Monoclinic Sb2AlP3 from first principles

Sb2AlP3 was modelled from In2AlP3 (Cc; itself made from InP by substitution) by replacing In by Sb.

Method
Structure relaxed by PBEsol in the program VASP. Relaxed separately: the machine-learned potential PET-OMat-S.

Computing times, on virtual CPUs of a shared Intel Xeon server
Method | k-points | One run
PBEsol (VASP) | 6×6×5 | 6.5 min on 1 CPU
r2SCAN+rVV10 (VASP) | 6×6×5 | 12 min on 2 CPUs
PET-OMat-S | n/a | under 1 s on 1 CPU
One run is the wall time to compute the 12-atom cell from scratch, at fixed geometry with those k-points, plus any analysis of its bands, orbitals and charges, which differs between methods.

The cell's proportions changed by 74% as it relaxed. To within 0.02 Å, the relaxed crystal has the higher symmetry Imm2. A machine-learned potential finds that this structure, once disturbed, distorts and gains at least 29 meV per atom. In a test of crystals so near a higher symmetry, about one in twenty had stopped over 1 meV per atom short of its minimum. The formation energy's elemental references include orthorhombic P. The density of states is a broadened average over interpolated bands, and can be 20% or more from the value at the Fermi level itself.

Properties
Method | Formation energy (eV/atom) | Volume per atom (Å³) | Density of states within 0.4 eV of E_F (states/eV per atom)
PBEsol | −0.033 | 19.80 | 0.30
PET-OMat-S | −0.001 | 20.77 | n/a

It has no band gap in PBEsol, and the states at the Fermi level are mainly P p and Sb p.

Stability
At 0 K, PET-OMat-S finds it unstable, with imaginary vibration at the zone centre (down to 52i cm⁻¹).

Structure
Monoclinic, Cm (No. 8), with a = 12.017 Å, b = 5.401 Å, c = 3.864 Å, β = 108.6°
Al 2a (0.1038, 0, 0.913)
P 2a (0.9546, 0, 0.284), 2a (0.6045, 0, 0.928), 2a (0.2546, 0, 0.584)
Sb 2a (0.7727, 0, 0.564), 2a (0.4349, 0, 0.226)